Relaxed structures: Mo2SbS2

Biaxial strain was applied to Mo2SbS2 in the (001) plane. Positive strain is tensile. The atoms and the rest of the lattice relaxed, so that the only stress is the imposed one.

Mo2SbS2 (P21/m), relaxed in PBEsol (Quantum ESPRESSO):
{"group": "P2_1/m", "cell": {"a": 6.5, "b": 3.156, "c": 9.347, "beta": 106.08}, "sites": [["Mo", "2e", 0.1077, 0.25, 0.1162], ["Mo", "2e", 0.3372, 0.25, 0.5198], ["S", "2e", 0.2645, 0.75, 0.9908], ["S", "2e", 0.4722, 0.25, 0.309], ["Sb", "2e", 0.0061, 0.25, 0.6625]]}

Mo2SbS2 (P21/m), -1% biaxial strain in the (001) plane, relaxed in PBEsol (Quantum ESPRESSO):
{"group": "P2_1/m", "cell": {"a": 6.436, "b": 3.123, "c": 9.427, "beta": 105.95}, "sites": [["Mo", "2e", 0.1074, 0.25, 0.1159], ["Mo", "2e", 0.3365, 0.25, 0.5196], ["S", "2e", 0.2676, 0.75, 0.9917], ["S", "2e", 0.4719, 0.25, 0.3096], ["Sb", "2e", 0.0078, 0.25, 0.6638]]}

Mo2SbS2 (P21/m), -2% biaxial strain in the (001) plane, relaxed in PBEsol (Quantum ESPRESSO):
{"group": "P2_1/m", "cell": {"a": 6.371, "b": 3.092, "c": 9.513, "beta": 105.84}, "sites": [["Mo", "2e", 0.1069, 0.25, 0.1159], ["Mo", "2e", 0.3358, 0.25, 0.5194], ["S", "2e", 0.2708, 0.75, 0.9927], ["S", "2e", 0.4714, 0.25, 0.3102], ["Sb", "2e", 0.0096, 0.25, 0.6651]]}

Mo2SbS2 (P21/m), -3% biaxial strain in the (001) plane, relaxed in PBEsol (Quantum ESPRESSO):
{"group": "P2_1/m", "cell": {"a": 6.306, "b": 3.06, "c": 9.608, "beta": 105.8}, "sites": [["Mo", "2e", 0.1063, 0.25, 0.116], ["Mo", "2e", 0.3352, 0.25, 0.5193], ["S", "2e", 0.2739, 0.75, 0.9943], ["S", "2e", 0.4707, 0.25, 0.3111], ["Sb", "2e", 0.0116, 0.25, 0.6665]]}

Mo2SbS2 (P21/m), -3% biaxial strain in the (001) plane, other dimensions held, relaxed in PBEsol (Quantum ESPRESSO):
{"group": "P2_1/m", "cell": {"a": 6.306, "b": 3.06, "c": 9.327, "beta": 105.62}, "sites": [["Mo", "2e", 0.1101, 0.25, 0.1163], ["Mo", "2e", 0.3338, 0.25, 0.5177], ["S", "2e", 0.2726, 0.75, 0.9878], ["S", "2e", 0.4772, 0.25, 0.3064], ["Sb", "2e", 0.0111, 0.25, 0.6658]]}
